Relaxed structures: Ag2CdSiSeTe3

One point defect at a time was put into Ag2CdSiSeTe3: Si vacancy; Te-on-Se antisite. The perfect cell has 32 atoms. Its lattice was held, and the atoms relaxed.

Ag2CdSiSeTe3 (Cm), relaxed in r2SCAN:
{"group": "Cm", "cell": {"a": 8.703, "b": 8.814, "c": 7.573, "beta": 124.27}, "sites": [["Ag", "4b", 0.0057, 0.2354, 0.9998], ["Cd", "2a", 0.0058, 0.5, 0.5175], ["Se", "2a", 0.3877, 0.5, 0.7379], ["Si", "2a", 0.4946, 0.5, 0.5203], ["Te", "2a", 0.3485, 0, 0.7658], ["Te", "4b", 0.3867, 0.2731, 0.2728]]}

A neutral Si vacancy in Ag2CdSiSeTe3 (Cm), 32-atom cell, relaxed in r2SCAN:
31
Lattice="0 8.8143 0 8.6274 -4.4072 -6.2426 -8.7782 4.4072 -6.2752" pbc="T T T"
Te 0.202 4.407 -10.892
Se -0.336 8.814 -10.896
Cd -2.28 4.407 -9.639
Si -2.19 8.814 -9.543
Cd 2.064 0 -9.276
Te 2.072 2.589 -8.262
Te 2.072 6.225 -8.262
Te -2.165 2.019 -7.965
Te -2.165 6.796 -7.965
Ag 3.967 -2.047 -6.354
Ag 3.967 2.047 -6.354
Ag 0.174 2.254 -6.342
Ag 0.174 6.56 -6.342
Ag 8.516 -2.222 -6.176
Ag 8.516 2.222 -6.176
Ag -4.299 6.859 -6.197
Ag -4.299 10.77 -6.197
Te -4.123 4.407 -4.792
Te 4.523 4.407 -4.803
Te 0.213 0 -4.711
Se 4.058 0 -4.608
Se -0.22 4.407 -4.641
Se -4.578 8.814 -4.562
Si -2.088 4.407 -3.266
Cd -2.317 8.814 -3.308
Si 2.248 0 -3.164
Cd 2.116 4.407 -3.193
Te -2.27 2.414 -1.664
Te -2.27 6.401 -1.664
Te 2.196 2.01 -1.588
Te 2.196 6.805 -1.588

A neutral Si vacancy in Ag2CdSiSeTe3 (Cm), 32-atom cell, relaxed in PBEsol:
31
Lattice="0 8.7515 0 8.572 -4.3758 -6.1193 -8.7211 4.3758 -6.1503" pbc="T T T"
Te 0.241 4.376 -10.66
Se -0.307 8.752 -10.703
Cd -2.252 4.376 -9.452
Si -2.177 8.752 -9.352
Cd 2.056 0 -9.076
Te 2.065 2.611 -8.123
Te 2.065 6.14 -8.123
Te -2.144 2.02 -7.772
Te -2.144 6.731 -7.772
Te -6.541 6.393 -7.675
Te -6.541 11.11 -7.675
Ag 3.928 2.04 -6.227
Ag 0.185 2.24 -6.221
Ag 0.185 6.511 -6.221
Ag 3.928 6.712 -6.227
Ag -4.279 6.806 -6.068
Ag -4.279 10.697 -6.068
Ag 8.468 -2.205 -6.047
Ag 8.468 2.205 -6.047
Te 4.479 4.376 -4.751
Te -4.11 4.376 -4.716
Te 0.185 0 -4.645
Se 4.049 0 -4.562
Se -0.191 4.376 -4.607
Se -4.602 8.752 -4.454
Si -2.063 4.376 -3.203
Cd -2.323 8.752 -3.233
Si 2.229 0 -3.102
Cd 2.101 4.376 -3.143
Te -2.264 2.384 -1.596
Te -2.264 6.367 -1.596

A neutral Te-on-Se antisite in Ag2CdSiSeTe3 (Cm), 32-atom cell, relaxed in r2SCAN:
32
Lattice="0 8.8143 0 8.6274 -4.4072 -6.2426 -8.7782 4.4072 -6.2752" pbc="T T T"
Ag -0.167 2.069 -12.495
Ag -0.167 6.745 -12.495
Te 0.143 4.407 -11.049
Se -0.284 8.814 -10.872
Cd -2.297 4.407 -9.561
Cd 2.068 0 -9.454
Si -2.157 8.814 -9.528
Si 2.114 4.407 -9.448
Te -2.242 2.021 -8.011
Te -2.242 6.793 -8.011
Te 2.042 2.401 -7.914
Te 2.042 6.414 -7.914
Ag -4.453 6.615 -6.367
Ag -4.453 11.013 -6.367
Ag 4.226 -2.089 -6.261
Ag 4.226 2.089 -6.261
Ag -0.161 2.345 -6.219
Ag -0.161 6.469 -6.219
Te 0.235 0 -4.803
Te 4.592 4.407 -4.786
Te -4.126 4.407 -4.743
Te -4.508 8.814 -4.729
Se 4.116 0 -4.643
Se -0.233 4.407 -4.591
Si 2.261 0 -3.283
Si -2.083 4.407 -3.223
Cd 2.169 4.407 -3.236
Cd -2.109 8.814 -3.18
Te 2.141 1.989 -1.732
Te -2.176 2.414 -1.667
Te -2.176 6.4 -1.667
Te 2.141 6.825 -1.732

A neutral Te-on-Se antisite in Ag2CdSiSeTe3 (Cm), 32-atom cell, relaxed in PBEsol:
32
Lattice="0 8.7515 0 8.572 -4.3758 -6.1193 -8.7211 4.3758 -6.1503" pbc="T T T"
Ag -0.181 2.057 -12.242
Ag -0.181 6.695 -12.242
Te 0.147 4.376 -10.859
Se -0.255 8.752 -10.685
Cd -2.264 4.376 -9.381
Cd 2.065 0 -9.267
Si 2.114 4.376 -9.256
Si -2.135 8.752 -9.337
Te -2.233 2.024 -7.827
Te -2.233 6.727 -7.827
Te 2.021 2.367 -7.728
Te 2.021 6.384 -7.728
Ag -4.434 6.569 -6.246
Ag -4.434 10.934 -6.246
Ag 4.188 -2.077 -6.131
Ag 4.188 2.077 -6.131
Ag -0.166 2.323 -6.091
Ag -0.166 6.429 -6.091
Te 0.226 0 -4.732
Te -4.109 4.376 -4.678
Te 4.554 4.376 -4.714
Te -4.453 8.752 -4.659
Se 4.118 0 -4.583
Se -0.205 4.376 -4.533
Si 2.256 0 -3.218
Si -2.064 4.376 -3.161
Cd 2.162 4.376 -3.172
Cd -2.084 8.752 -3.114
Te 2.113 1.99 -1.671
Te 2.113 6.762 -1.671
Te -2.174 2.383 -1.608
Te -2.174 6.368 -1.608
